Relaxed structures: Ni5Al3

In Ni5Al3, one Ni atom in 20 (next to 6 Al and 6 Ni) was replaced by Pd or Au. All runs used one cell of 32 atoms, in which the atoms and the lattice relaxed.

Ni5Al3 (Cmmm), relaxed in HSE12:
{"group": "Cmmm", "cell": {"a": 6.602, "b": 7.341, "c": 3.717}, "sites": [["Al", "2b", 0, 0.5, 0], ["Al", "4j", 0, 0.215, 0.5], ["Ni", "2a", 0, 0, 0], ["Ni", "4e", 0.25, 0.25, 0], ["Ni", "4h", 0.2185, 0.5, 0.5]]}

Pd substituting for Ni (next to 6 Al and 6 Ni) in Ni5Al3 (Cmmm), 1 in 20, relaxed in r2SCAN:
{"group": "C2/m", "cell": {"a": 13.264, "b": 7.479, "c": 9.937, "beta": 131.71}, "sites": [["Al", "4i", 0.0007, 0, 0.2498], ["Al", "4i", 0.0011, 0.5, 0.7552], ["Al", "8j", 0.1395, 0.25, 0.0294], ["Al", "8j", 0.1429, 0.2449, 0.5309], ["Ni", "2a", 0, 0, 0], ["Ni", "2b", 0, 0.5, 0], ["Ni", "2c", 0, 0, 0.5], ["Ni", "4i", 0.2437, 0, 0.2444], ["Ni", "4i", 0.2483, 0.5, 0.4999], ["Ni", "4i", 0.2489, 0.5, 0.2488], ["Ni", "4i", 0.2499, 0.5, 0.9995], ["Ni", "8j", 0.1109, 0.2501, 0.2491], ["Ni", "8j", 0.1136, 0.2467, 0.7535], ["Pd", "2d", 0, 0.5, 0.5]]}

Pd substituting for Ni (next to 6 Al and 6 Ni) in Ni5Al3 (Cmmm), 1 in 20, relaxed in PBEsol:
{"group": "C2/m", "cell": {"a": 13.264, "b": 7.463, "c": 9.931, "beta": 131.74}, "sites": [["Al", "4i", 0.0007, 0, 0.2498], ["Al", "4i", 0.0011, 0.5, 0.7551], ["Al", "8j", 0.1397, 0.25, 0.0297], ["Al", "8j", 0.143, 0.2451, 0.5313], ["Ni", "2a", 0, 0, 0], ["Ni", "2b", 0, 0.5, 0], ["Ni", "2c", 0, 0, 0.5], ["Ni", "4i", 0.244, 0, 0.2447], ["Ni", "4i", 0.2483, 0.5, 0.4999], ["Ni", "4i", 0.249, 0.5, 0.2489], ["Ni", "4i", 0.2499, 0.5, 0.9996], ["Ni", "8j", 0.111, 0.25, 0.2491], ["Ni", "8j", 0.1136, 0.2469, 0.7534], ["Pd", "2d", 0, 0.5, 0.5]]}

Pd substituting for Ni (next to 6 Al and 6 Ni) in Ni5Al3 (Cmmm), 1 in 20, relaxed in r2SCAN+rVV10:
{"group": "C2/m", "cell": {"a": 13.227, "b": 7.461, "c": 9.913, "beta": 131.69}, "sites": [["Al", "4i", 0.0007, 0.5, 0.7498], ["Al", "4i", 0.0011, 0, 0.2552], ["Al", "8j", 0.1394, 0.25, 0.5291], ["Al", "8j", 0.1428, 0.2551, 0.0306], ["Ni", "2b", 0, 0.5, 0], ["Ni", "2c", 0, 0, 0.5], ["Ni", "2d", 0, 0.5, 0.5], ["Ni", "4i", 0.2438, 0.5, 0.7445], ["Ni", "4i", 0.2483, 0, 0], ["Ni", "4i", 0.2489, 0, 0.7489], ["Ni", "4i", 0.2499, 0, 0.4995], ["Ni", "8j", 0.111, 0.25, 0.7491], ["Ni", "8j", 0.1137, 0.2533, 0.2535], ["Pd", "2a", 0, 0, 0]]}

Pd substituting for Ni (next to 6 Al and 6 Ni) in Ni5Al3 (Cmmm), 1 in 20, relaxed in HSE06:
{"group": "C2/m", "cell": {"a": 13.305, "b": 7.478, "c": 9.933, "beta": 131.87}, "sites": [["Al", "4i", 0.0005, 0, 0.2498], ["Al", "4i", 0.001, 0.5, 0.7552], ["Al", "8j", 0.1419, 0.2499, 0.034], ["Al", "8j", 0.1454, 0.2451, 0.5358], ["Ni", "2a", 0, 0, 0], ["Ni", "2b", 0, 0.5, 0], ["Ni", "2c", 0, 0, 0.5], ["Ni", "4i", 0.244, 0, 0.2445], ["Ni", "4i", 0.2487, 0.5, 0.5], ["Ni", "4i", 0.2489, 0.5, 0.2487], ["Ni", "4i", 0.2498, 0.5, 0.9995], ["Ni", "8j", 0.1088, 0.2499, 0.2492], ["Ni", "8j", 0.1115, 0.2469, 0.7539], ["Pd", "2d", 0, 0.5, 0.5]]}

Au substituting for Ni (next to 6 Al and 6 Ni) in Ni5Al3 (Cmmm), 1 in 20, relaxed in r2SCAN:
{"group": "C2/m", "cell": {"a": 13.318, "b": 7.509, "c": 9.964, "beta": 131.87}, "sites": [["Al", "4i", 0.0003, 0.5, 0.7494], ["Al", "4i", 0.0011, 0, 0.2595], ["Al", "8j", 0.1404, 0.2506, 0.5305], ["Al", "8j", 0.1458, 0.2593, 0.0319], ["Au", "2a", 0, 0, 0], ["Ni", "2b", 0, 0.5, 0], ["Ni", "2c", 0, 0, 0.5], ["Ni", "2d", 0, 0.5, 0.5], ["Ni", "4i", 0.2429, 0.5, 0.7445], ["Ni", "4i", 0.2473, 0, 0.9994], ["Ni", "4i", 0.2485, 0, 0.7478], ["Ni", "4i", 0.25, 0.5, 0.4999], ["Ni", "8j", 0.1096, 0.2507, 0.7482], ["Ni", "8j", 0.1123, 0.2531, 0.2529]]}

Au substituting for Ni (next to 6 Al and 6 Ni) in Ni5Al3 (Cmmm), 1 in 20, relaxed in PBEsol:
{"group": "C2/m", "cell": {"a": 13.303, "b": 7.498, "c": 9.956, "beta": 131.86}, "sites": [["Al", "4i", 0.0003, 0, 0.2495], ["Al", "4i", 0.0011, 0.5, 0.7594], ["Al", "8j", 0.1406, 0.2493, 0.0309], ["Al", "8j", 0.1459, 0.2408, 0.5323], ["Au", "2d", 0, 0.5, 0.5], ["Ni", "2a", 0, 0, 0], ["Ni", "2b", 0, 0.5, 0], ["Ni", "2c", 0, 0, 0.5], ["Ni", "4i", 0.2432, 0, 0.2448], ["Ni", "4i", 0.2472, 0.5, 0.4994], ["Ni", "4i", 0.2485, 0.5, 0.2478], ["Ni", "4i", 0.25, 0, 0.9999], ["Ni", "8j", 0.1096, 0.2492, 0.2481], ["Ni", "8j", 0.1123, 0.2471, 0.7527]]}

Au substituting for Ni (next to 6 Al and 6 Ni) in Ni5Al3 (Cmmm), 1 in 20, relaxed in r2SCAN+rVV10:
{"group": "C2/m", "cell": {"a": 13.279, "b": 7.491, "c": 9.939, "beta": 131.85}, "sites": [["Al", "4i", 0.0003, 0.5, 0.7494], ["Al", "4i", 0.0011, 0, 0.2594], ["Al", "8j", 0.1403, 0.2506, 0.5303], ["Al", "8j", 0.1456, 0.2593, 0.0316], ["Au", "2a", 0, 0, 0], ["Ni", "2b", 0, 0.5, 0], ["Ni", "2c", 0, 0, 0.5], ["Ni", "2d", 0, 0.5, 0.5], ["Ni", "4i", 0.243, 0.5, 0.7445], ["Ni", "4i", 0.2472, 0, 0.9995], ["Ni", "4i", 0.2485, 0, 0.7478], ["Ni", "4i", 0.25, 0, 0.5001], ["Ni", "8j", 0.1098, 0.2507, 0.7482], ["Ni", "8j", 0.1125, 0.253, 0.2528]]}

Au substituting for Ni (next to 6 Al and 6 Ni) in Ni5Al3 (Cmmm), 1 in 20, relaxed in HSE06:
{"group": "C2/m", "cell": {"a": 13.377, "b": 7.502, "c": 9.967, "beta": 132.1}, "sites": [["Al", "4i", 0.0001, 0, 0.7507], ["Al", "4i", 0.0007, 0.5, 0.7598], ["Al", "8j", 0.1428, 0.249, 0.0352], ["Al", "8j", 0.1485, 0.2405, 0.5369], ["Au", "2d", 0, 0.5, 0.5], ["Ni", "2a", 0, 0, 0], ["Ni", "2b", 0, 0.5, 0], ["Ni", "2c", 0, 0, 0.5], ["Ni", "4i", 0.2436, 0, 0.2449], ["Ni", "4i", 0.2476, 0.5, 0.4995], ["Ni", "4i", 0.2483, 0.5, 0.2475], ["Ni", "4i", 0.2499, 0.5, 0.0002], ["Ni", "8j", 0.1075, 0.2489, 0.2482], ["Ni", "8j", 0.1102, 0.2476, 0.753]]}

Au substituting for Ni (next to 6 Al and 6 Ni) in Ni5Al3 (Cmmm), 1 in 20, relaxed in HSE12:
{"group": "C2/m", "cell": {"a": 13.359, "b": 7.487, "c": 9.943, "beta": 132.16}, "sites": [["Al", "4i", 0.0002, 0, 0.7508], ["Al", "4i", 0.0006, 0.5, 0.7599], ["Al", "8j", 0.1433, 0.2489, 0.0362], ["Al", "8j", 0.1492, 0.2404, 0.538], ["Au", "2d", 0, 0.5, 0.5], ["Ni", "2a", 0, 0, 0], ["Ni", "2b", 0, 0.5, 0], ["Ni", "2c", 0, 0, 0.5], ["Ni", "4i", 0.2436, 0, 0.2449], ["Ni", "4i", 0.2477, 0.5, 0.4996], ["Ni", "4i", 0.2482, 0.5, 0.2474], ["Ni", "4i", 0.2498, 0.5, 0.0002], ["Ni", "8j", 0.1071, 0.2488, 0.2481], ["Ni", "8j", 0.1098, 0.2478, 0.753]]}
